Crystal record: Y4Cu2ZnGa (R-3m)

The starting structure is a calculated one from the Alexandria database (agm004792261).

How was it computed?
Structure relaxed by r2SCAN in a DFT program. Relaxed separately: the hybrid HSE06, PBEsol and the machine-learned potential PET-OMat-S.

Computing times, on virtual CPUs of a shared AMD EPYC server
Method | k-points | One run
r2SCAN | 10×10×10 | 1.9 min on 1 CPU
PBEsol | 10×10×10 | 83 s on 1 CPU
r2SCAN+rVV10 | 10×10×10 | 59 s on 2 CPUs
HSE06 | 8×8×8 | 51 s on 12 CPUs
HSEsol | 8×8×8 | 53 s on 12 CPUs
PET-OMat-S | n/a | under 1 s on 1 CPU
One run is the wall time to compute the 8-atom cell from scratch, at fixed geometry with those k-points, plus any analysis of its bands, orbitals and charges, which differs between methods.

HSE06 tends to make a metal's bands too wide and its moments too large, so a GGA is often nearer to measurement. The density of states is a broadened average over interpolated bands, and can be 20% or more from the value at the Fermi level itself.

What does the calculation predict?
Property | r2SCAN | HSE06 | PBEsol | PET-OMat-S
Formation energy (eV/atom) | −0.389 | −0.407 | −0.348 | −0.367
Volume per atom (Å³) | 21.89 | 22.35 | 21.13 | 22.03
Bulk modulus (GPa) | 71 | n/a | 73 | 63
Density of states at E_F (states/eV per atom) | 0.67 | 0.51 | 0.94 | n/a
Shear modulus (GPa) | 36 | n/a | 32 | 29
Debye temperature from elasticity (K) | 293 | n/a | 277 | 266
Highest phonon at Γ (cm⁻¹) | n/a | n/a | 165 | 161

It has no band gap in r2SCAN. It has none in HSE06 or HSEsol either.

What is known of its stability?
At 0 K, PBEsol finds no imaginary vibration at the zone centre.

Where are the atoms?
The crystal is trigonal (R-3m). Its primitive cell in JSON:
{"lattice_angstrom": [[-2.4893, 4.3117, 0.0], [2.4893, 4.3117, 0.0], [-2.4893, -1.4372, -8.1567]], "species": ["Cu", "Cu", "Zn", "Ga", "Y", "Y", "Y", "Y"], "fractional": [[0.2529, 0.4943, 0.2414], [0.7471, 0.5057, 0.7586], [0.0, 0.0, 0.0], [0.5, 0.0, 0.5], [0.1245, 0.751, 0.6265], [0.8755, 0.249, 0.3735], [0.3746, 0.2508, 0.8762], [0.6254, 0.7492, 0.1238]]}